Relaxed structures: MgAl2O4

Biaxial strain was applied to MgAl2O4 in the (001) plane. Positive strain is tensile. The atoms and the rest of the lattice relaxed, so that the only stress is the imposed one.

MgAl2O4 (Fd-3m), relaxed in PBEsol+D3 (SIESTA):
{"group": "Fd-3m", "origin": 2, "cell": {"a": 8.113}, "sites": [["Al", "16d", 0, 0, 0.5], ["Mg", "8a", 0.125, 0.125, 0.125], ["O", "32e", 0.0134, 0.0134, 0.7366]]}

MgAl2O4 (Fd-3m), -0.5% biaxial strain in the (001) plane, relaxed in PBEsol (VASP):
{"group": "I4_1/amd", "origin": 2, "cell": {"a": 5.703, "c": 8.152}, "sites": [["Al", "8c", 0, 0, 0], ["Mg", "4b", 0, 0.25, 0.375], ["O", "16h", 0, 0.026, 0.7644]]}

MgAl2O4 (Fd-3m), -0.5% biaxial strain in the (001) plane, relaxed in PBEsol+D3 (SIESTA):
{"group": "I4_1/amd", "origin": 2, "cell": {"a": 5.708, "c": 8.162}, "sites": [["Al", "8c", 0, 0, 0], ["Mg", "4b", 0, 0.25, 0.375], ["O", "16h", 0, 0.0258, 0.7644]]}

MgAl2O4 (Fd-3m), -1% biaxial strain in the (001) plane, relaxed in PBEsol (VASP):
{"group": "I4_1/amd", "origin": 2, "cell": {"a": 5.674, "c": 8.198}, "sites": [["Al", "8c", 0, 0, 0], ["Mg", "4b", 0, 0.25, 0.375], ["O", "16h", 0, 0.025, 0.7652]]}

MgAl2O4 (Fd-3m), -1% biaxial strain in the (001) plane, relaxed in PBEsol+D3 (SIESTA):
{"group": "I4_1/amd", "origin": 2, "cell": {"a": 5.679, "c": 8.209}, "sites": [["Al", "8c", 0, 0, 0], ["Mg", "4b", 0, 0.25, 0.375], ["O", "16h", 0, 0.0247, 0.7653]]}

MgAl2O4 (Fd-3m), -1.5% biaxial strain in the (001) plane, relaxed in PBEsol+D3 (SIESTA):
{"group": "I4_1/amd", "origin": 2, "cell": {"a": 5.651, "c": 8.256}, "sites": [["Al", "8c", 0, 0, 0], ["Mg", "4b", 0, 0.25, 0.375], ["O", "16h", 0, 0.0235, 0.7663]]}

MgAl2O4 (Fd-3m), -1.5% biaxial strain in the (001) plane, other dimensions held, relaxed in PBEsol (VASP):
{"group": "I4_1/amd", "origin": 2, "cell": {"a": 5.645, "c": 8.106}, "sites": [["Al", "8c", 0, 0, 0], ["Mg", "4b", 0, 0.25, 0.375], ["O", "16h", 0, 0.025, 0.7645]]}

MgAl2O4 (Fd-3m), -1.5% biaxial strain in the (001) plane, other dimensions held, relaxed in PBEsol+D3 (SIESTA):
{"group": "I4_1/amd", "origin": 2, "cell": {"a": 5.651, "c": 8.113}, "sites": [["Al", "8c", 0, 0, 0], ["Mg", "4b", 0, 0.25, 0.375], ["O", "16h", 0, 0.0247, 0.7646]]}
